Relaxed structures: MnFe2PdNi8

In MnFe2PdNi8, every Pd atom was replaced by Co or Pt. Each began in the structure of MnFe2PdNi8, and the atoms and the lattice relaxed within its symmetry.

MnFe2PdNi8 (Pmmm), spin-polarized, relaxed in WC (SIESTA):
{"group": "Pmmm", "cell": {"a": 3.538, "b": 3.549, "c": 10.624}, "sites": [["Fe", "2q", 0, 0, 0.3241], ["Mn", "1a", 0, 0, 0], ["Ni", "1d", 0.5, 0, 0.5], ["Ni", "1f", 0.5, 0.5, 0], ["Ni", "2r", 0, 0.5, 0.1655], ["Ni", "2s", 0.5, 0, 0.1656], ["Ni", "2t", 0.5, 0.5, 0.3267], ["Pd", "1g", 0, 0.5, 0.5]]}

MnFe2CoNi8 (Pmmm), spin-polarized, relaxed in WC (SIESTA):
{"group": "Pmmm", "cell": {"a": 3.488, "b": 3.525, "c": 10.456}, "sites": [["Co", "1d", 0.5, 0, 0.5], ["Fe", "2q", 0, 0, 0.3351], ["Mn", "1a", 0, 0, 0], ["Ni", "1f", 0.5, 0.5, 0], ["Ni", "1g", 0, 0.5, 0.5], ["Ni", "2r", 0, 0.5, 0.1698], ["Ni", "2s", 0.5, 0, 0.1695], ["Ni", "2t", 0.5, 0.5, 0.335]]}

MnFe2PtNi8 (Pmmm), spin-polarized, relaxed in WC (SIESTA):
{"group": "Pmmm", "cell": {"a": 3.557, "b": 3.558, "c": 10.603}, "sites": [["Fe", "2q", 0, 0, 0.3231], ["Mn", "1a", 0, 0, 0], ["Ni", "1d", 0.5, 0, 0.5], ["Ni", "1f", 0.5, 0.5, 0], ["Ni", "2r", 0, 0.5, 0.165], ["Ni", "2s", 0.5, 0, 0.165], ["Ni", "2t", 0.5, 0.5, 0.3262], ["Pt", "1g", 0, 0.5, 0.5]]}
